Relaxed structures: Ba2Zn3In4Sn

One point defect at a time was put into Ba2Zn3In4Sn: Zn vacancy (5-fold site); In vacancy (site 1 of 3); Zn-on-In antisite (site 2 of 3). The perfect cell has 30 atoms. Its lattice was held, and the atoms relaxed.

Ba2Zn3In4Sn (P-4m2), relaxed in PBEsol:
{"group": "P-4m2", "cell": {"a": 4.728, "c": 11.55}, "sites": [["Ba", "2g", 0, 0.5, 0.7487], ["In", "1c", 0.5, 0.5, 0.5], ["In", "1d", 0, 0, 0.5], ["In", "2g", 0, 0.5, 0.1426], ["Sn", "1b", 0.5, 0.5, 0], ["Zn", "1a", 0, 0, 0], ["Zn", "2g", 0, 0.5, 0.3722]]}

A neutral Zn vacancy (5-fold site) in Ba2Zn3In4Sn (P-4m2), 30-atom cell, relaxed in r2SCAN:
29
Lattice="4.7789 4.7789 0 -9.5577 4.7789 0 0 0 11.7108" pbc="T T T"
Zn -0.001 0.001 0.141
Zn -4.779 4.779 0.107
Zn 0.001 4.778 0.141
Sn -2.389 7.168 0.118
In 2.389 4.779 1.599
In -2.408 4.669 1.672
In -7.149 4.888 1.672
Ba -4.804 2.407 2.97
Ba -4.754 7.151 2.97
Ba 0 2.389 3.137
Zn -7.165 4.778 4.414
Zn -2.393 4.78 4.414
Zn 2.389 4.779 4.386
In -2.49 2.393 5.91
In -0.002 4.878 5.927
In -7.068 7.165 5.91
In -4.777 9.459 5.927
In -4.779 4.779 5.978
In -2.389 7.168 5.971
Zn -4.78 2.422 7.562
Zn -4.777 7.136 7.562
In 0 2.389 7.656
Ba -7.149 4.713 8.941
Ba -2.409 4.844 8.941
Ba 2.389 4.779 8.899
In -4.608 2.349 10.333
In -4.95 7.208 10.333
Sn -1.691 2.414 11.503
Sn 1.691 2.365 11.503

A neutral Zn vacancy (5-fold site) in Ba2Zn3In4Sn (P-4m2), 30-atom cell, relaxed in PBEsol (doubtful: a reported test of magnetic order or of stability may not show what is said of it):
29
Lattice="4.7279 4.7279 0 -9.4558 4.7279 0 0 0 11.5503" pbc="T T T"
Zn -4.728 4.728 0.108
Zn -0.007 4.749 0.129
Sn -2.364 7.092 0.112
Zn -4.721 9.434 0.129
In -2.39 4.593 1.644
In 2.364 4.728 1.56
In -7.066 4.862 1.644
Ba -4.695 7.084 2.943
Ba -0.033 7.099 2.943
Ba 0 2.364 3.07
Zn 2.364 4.728 4.314
Zn -7.092 4.73 4.352
Zn -2.363 4.725 4.352
In -2.417 2.364 5.847
In -7.039 7.092 5.847
In -4.728 4.728 5.893
In 0.004 4.776 5.865
In -2.364 7.092 5.883
In -4.732 9.408 5.865
Zn -4.716 2.383 7.453
Zn -4.739 7.072 7.453
In 0 2.364 7.724
Ba -7.063 4.632 8.809
Ba 2.364 4.728 8.774
Ba -2.392 4.824 8.809
In -4.533 2.345 10.19
In -4.923 7.111 10.19
Sn 1.621 2.341 11.275
Sn -1.621 2.387 11.275

A neutral In vacancy (site 1 of 3) in Ba2Zn3In4Sn (P-4m2), 30-atom cell, relaxed in r2SCAN:
{"group": "C222", "cell": {"a": 6.758, "b": 20.275, "c": 11.711}, "sites": [["Ba", "4k", 0.25, 0.25, 0.7541], ["Ba", "8l", 0.2494, 0.4169, 0.2598], ["In", "2d", 0, 0, 0.5], ["In", "4h", 0, 0.1755, 0.5], ["In", "4h", 0, 0.3331, 0.5], ["In", "4k", 0.25, 0.25, 0.1372], ["In", "8l", 0.2491, 0.4182, 0.8535], ["Sn", "2b", 0, 0.5, 0], ["Sn", "4g", 0, 0.1632, 0], ["Zn", "2a", 0, 0, 0], ["Zn", "4g", 0, 0.3364, 0], ["Zn", "4k", 0.25, 0.25, 0.3663], ["Zn", "8l", 0.2385, 0.0866, 0.6186]]}

A neutral In vacancy (site 1 of 3) in Ba2Zn3In4Sn (P-4m2), 30-atom cell, relaxed in PBEsol:
{"group": "C222", "cell": {"a": 6.686, "b": 20.059, "c": 11.55}, "sites": [["Ba", "4k", 0.25, 0.25, 0.7545], ["Ba", "8l", 0.2497, 0.0835, 0.2597], ["In", "2d", 0, 0, 0.5], ["In", "4h", 0, 0.1748, 0.5], ["In", "4h", 0, 0.3326, 0.5], ["In", "4k", 0.25, 0.25, 0.137], ["In", "8l", 0.2486, 0.4185, 0.8512], ["Sn", "2b", 0, 0.5, 0], ["Sn", "4g", 0, 0.1624, 0], ["Zn", "2a", 0, 0, 0], ["Zn", "4g", 0, 0.3368, 0], ["Zn", "4k", 0.25, 0.25, 0.366], ["Zn", "8l", 0.2426, 0.0856, 0.6173]]}

A neutral Zn-on-In antisite (site 2 of 3) in Ba2Zn3In4Sn (P-4m2), 30-atom cell, relaxed in r2SCAN:
{"group": "C222", "cell": {"a": 6.758, "b": 20.275, "c": 11.711}, "sites": [["Ba", "4k", 0.25, 0.25, 0.7487], ["Ba", "8l", 0.2498, 0.4166, 0.2536], ["In", "2c", 0, 0.5, 0.5], ["In", "4h", 0, 0.1654, 0.5], ["In", "4h", 0, 0.3336, 0.5], ["In", "4k", 0.25, 0.25, 0.1404], ["In", "8l", 0.2499, 0.4172, 0.8558], ["Sn", "2b", 0, 0.5, 0], ["Sn", "4g", 0, 0.1654, 0], ["Zn", "2a", 0, 0, 0], ["Zn", "2d", 0, 0, 0.5], ["Zn", "4g", 0, 0.3344, 0], ["Zn", "4k", 0.25, 0.25, 0.3724], ["Zn", "8l", 0.2402, 0.0798, 0.6226]]}

A neutral Zn-on-In antisite (site 2 of 3) in Ba2Zn3In4Sn (P-4m2), 30-atom cell, relaxed in PBEsol:
{"group": "C222", "cell": {"a": 6.686, "b": 20.059, "c": 11.55}, "sites": [["Ba", "4k", 0.25, 0.25, 0.7486], ["Ba", "8l", 0.2498, 0.0835, 0.2539], ["In", "2c", 0, 0.5, 0.5], ["In", "4h", 0, 0.1658, 0.5], ["In", "4h", 0, 0.334, 0.5], ["In", "4k", 0.25, 0.25, 0.1415], ["In", "8l", 0.2493, 0.4171, 0.8541], ["Sn", "2b", 0, 0.5, 0], ["Sn", "4g", 0, 0.1651, 0], ["Zn", "2a", 0, 0, 0], ["Zn", "2d", 0, 0, 0.5], ["Zn", "4g", 0, 0.3345, 0], ["Zn", "4k", 0.25, 0.25, 0.3726], ["Zn", "8l", 0.2387, 0.0793, 0.6221]]}
